Relaxed structures: La2FeSnO6

Films of La2FeSnO6 with (11-20) faces were cut to different thicknesses. Each has the bulk's composition, and bare surfaces. The in-plane lattice was held at the bulk's, and all atoms relaxed.

La2FeSnO6 (R-3), spin-polarized, not the ground state, relaxed in PBEsol:
{"group": "R-3", "cell": {"a": 5.789, "c": 13.264}, "sites": [["Fe", "3a", 0, 0, 0], ["La", "6c", 0, 0, 0.2448], ["O", "18f", 0.0052, 0.4116, 0.2516], ["Sn", "3b", 0, 0, 0.5]]}

The (11-20) surface of La2FeSnO6 (R-3), 5.8 Å film, spin-polarized, not the ground state, relaxed in r2SCAN:
20
Lattice="5.589 0.0198 0 -0.4799 8.0479 0 0 0 18.3065" pbc="T T F"
O 4.777 0.113 6.752
O 0.773 4.093 6.857
Sn 2.455 8.046 7.559
La -0.048 2.033 7.807
La 5.205 5.953 7.757
O 2.475 2.086 7.895
Fe 2.361 4.063 7.895
O 2.763 5.958 7.907
O 4.242 3.873 8.826
O 0.697 7.849 8.767
O 3.901 0.18 9.48
O 1.378 4.233 9.539
O 0.079 1.947 10.411
O 4.901 6.143 10.4
Fe -0.287 8.019 10.411
La 2.602 2.001 10.5
La 2.459 6.149 10.549
Sn 5.209 4.055 10.747
O 1.302 7.989 11.449
O 3.367 3.94 11.555

The (11-20) surface of La2FeSnO6 (R-3), 5.8 Å film, spin-polarized, not the ground state, relaxed in PBEsol:
20
Lattice="5.5424 0.0002 0 -0.504 7.9984 0 0 0 18.3065" pbc="T T F"
O 4.833 0.069 6.765
O 0.784 4.056 6.88
Sn 2.421 7.976 7.476
La 5.164 5.885 7.806
La -0.044 2.007 7.852
O 2.439 2.091 7.876
Fe 2.346 4.022 7.899
O 2.735 5.881 7.888
O 4.164 3.817 8.84
O 0.685 7.786 8.803
O 3.897 0.182 9.467
O 1.33 4.212 9.503
O 0.08 1.908 10.431
O 4.823 6.117 10.418
Fe -0.33 7.975 10.408
La 2.563 1.992 10.454
La 2.393 6.113 10.501
Sn 5.136 4.022 10.83
O 1.231 7.941 11.426
O 3.228 3.931 11.541

The (11-20) surface of La2FeSnO6 (R-3), 8.7 Å film, spin-polarized, not the ground state, relaxed in r2SCAN:
30
Lattice="5.589 0.0198 0 -0.4799 8.0479 0 0 0 21.2007" pbc="T T F"
O 4.341 7.999 6.72
O 0.765 4.122 6.903
O 2.847 2.148 7.377
Sn 2.894 0.015 7.451
La -0.077 2.009 7.647
La 5.207 6.036 7.692
Fe 2.398 3.942 7.879
O 2.779 5.817 8.075
O 4.275 3.663 8.933
O 1.132 0.524 9.142
O 3.902 0.156 9.401
O 1.494 3.651 9.569
O -0.12 6.044 10.057
Fe 0 0 10.6
La 2.693 1.881 10.616
Sn -0.24 4.024 10.6
La 2.416 6.187 10.584
O 5.229 2.024 11.144
O 3.615 4.416 11.632
O 1.207 7.911 11.8
O 3.977 7.543 12.059
O 0.834 4.405 12.268
O 2.33 2.251 13.126
Fe 2.711 4.126 13.322
La -0.097 2.032 13.508
La 5.187 6.058 13.553
O 2.262 5.92 13.823
Sn 2.215 8.053 13.75
O 4.344 3.946 14.297
O 0.768 0.069 14.481

The (11-20) surface of La2FeSnO6 (R-3), 8.7 Å film, spin-polarized, not the ground state, relaxed in PBEsol:
30
Lattice="5.5424 0.0002 0 -0.504 7.9984 0 0 0 21.2007" pbc="T T F"
O 4.428 7.982 6.751
O 0.996 4.202 6.984
O 2.684 2.205 7.419
Sn 2.456 7.974 7.376
La 0.147 2.023 7.673
La -0.291 6.041 7.76
Fe 2.553 3.947 7.906
O 2.819 5.748 8.158
O 4.28 3.661 8.802
O 1.141 0.514 9.154
O 3.873 0.117 9.379
O 1.484 3.61 9.612
O -0.088 6.002 10.092
Fe 0 0 10.6
La 2.658 1.825 10.592
Sn -0.252 3.999 10.6
La 2.381 6.174 10.609
O 5.127 1.997 11.109
O 3.555 4.389 11.588
O 1.166 7.882 11.822
O 3.897 7.485 12.046
O 0.758 4.338 12.399
O 2.219 2.251 13.043
Fe 2.485 4.052 13.295
La 5.329 1.958 13.441
La 4.891 5.976 13.528
Sn 2.583 0.025 13.825
O 2.354 5.794 13.782
O 4.043 3.797 14.217
O 0.61 0.016 14.45

The (11-20) surface of La2FeSnO6 (R-3), 11.6 Å film, spin-polarized, not the ground state, relaxed in r2SCAN:
40
Lattice="5.589 0.0198 0 -0.4799 8.0479 0 0 0 24.0948" pbc="T T F"
O 4.664 0.111 6.645
Sn 2.666 0.144 6.98
O 0.528 4.212 6.985
O 2.748 2.227 7.356
La 5.314 2.088 7.746
La 5.096 6.274 7.747
Fe 2.2 4.018 7.815
O 2.779 5.805 8.001
O 1.089 0.448 9.022
O 4.115 3.504 9.206
O 3.962 0.131 9.475
O 1.444 3.777 9.594
O -0.283 6.011 10.094
La 2.657 1.863 10.445
La 2.499 6.09 10.473
Fe 5.569 0.053 10.605
Sn 5.328 4.038 10.713
O 5.448 2.001 11.198
O 1.2 7.707 11.716
O 3.709 4.531 11.896
O 3.955 7.57 12.199
O 0.874 4.374 12.379
O 2.696 2.053 12.897
Sn 2.816 0.015 13.382
Fe 2.575 4.001 13.49
La -0.102 2.171 13.65
La 5.165 6.011 13.622
O 2.357 6.07 14.001
O 1.111 0.257 14.501
O 4.181 3.922 14.62
O 4.029 0.55 14.889
O 1.465 3.586 15.073
O 4.885 6.296 16.094
Fe 0.354 0.016 16.28
La 2.83 1.966 16.349
La 2.568 5.828 16.348
O 5.396 1.826 16.739
Sn -0.111 3.89 17.115
O 1.546 7.87 17.109
O 3.48 3.942 17.45

The (11-20) surface of La2FeSnO6 (R-3), 11.6 Å film, spin-polarized, not the ground state, relaxed in PBEsol:
40
Lattice="5.5424 0.0002 0 -0.504 7.9984 0 0 0 24.0948" pbc="T T F"
O 4.908 0.017 6.728
O 0.941 4.215 7.031
Sn 2.437 7.952 7.342
O 2.633 2.174 7.459
La 0.099 2.049 7.658
La -0.29 6.097 7.786
Fe 2.535 3.922 7.917
O 2.867 5.719 8.135
O 4.205 3.516 8.975
O 1.093 0.491 9.105
O 3.865 0.062 9.386
O 1.55 3.725 9.703
O -0.219 5.975 10.118
La 2.72 1.814 10.481
La 2.473 6.023 10.549
Fe 0.003 0.034 10.602
Sn -0.235 3.977 10.668
O 5.232 1.976 11.162
O 1.175 7.703 11.698
O 3.692 4.475 11.894
O 3.865 7.523 12.201
O 0.84 4.294 12.397
O 2.83 2.023 12.933
Sn 2.755 0.022 13.427
Fe 2.517 3.965 13.493
La 5.085 5.975 13.546
La 5.342 2.185 13.614
O 2.234 6.023 13.977
O 0.969 0.274 14.392
O 4.197 3.937 14.709
O 1.426 3.509 14.99
O 3.857 0.483 15.12
O 4.69 6.279 15.96
Fe 5.527 0.077 16.178
La 2.305 5.901 16.309
La 2.42 1.95 16.437
O -0.113 1.825 16.636
Sn 5.121 4.046 16.753
O 1.074 7.782 17.064
O 3.154 3.983 17.367
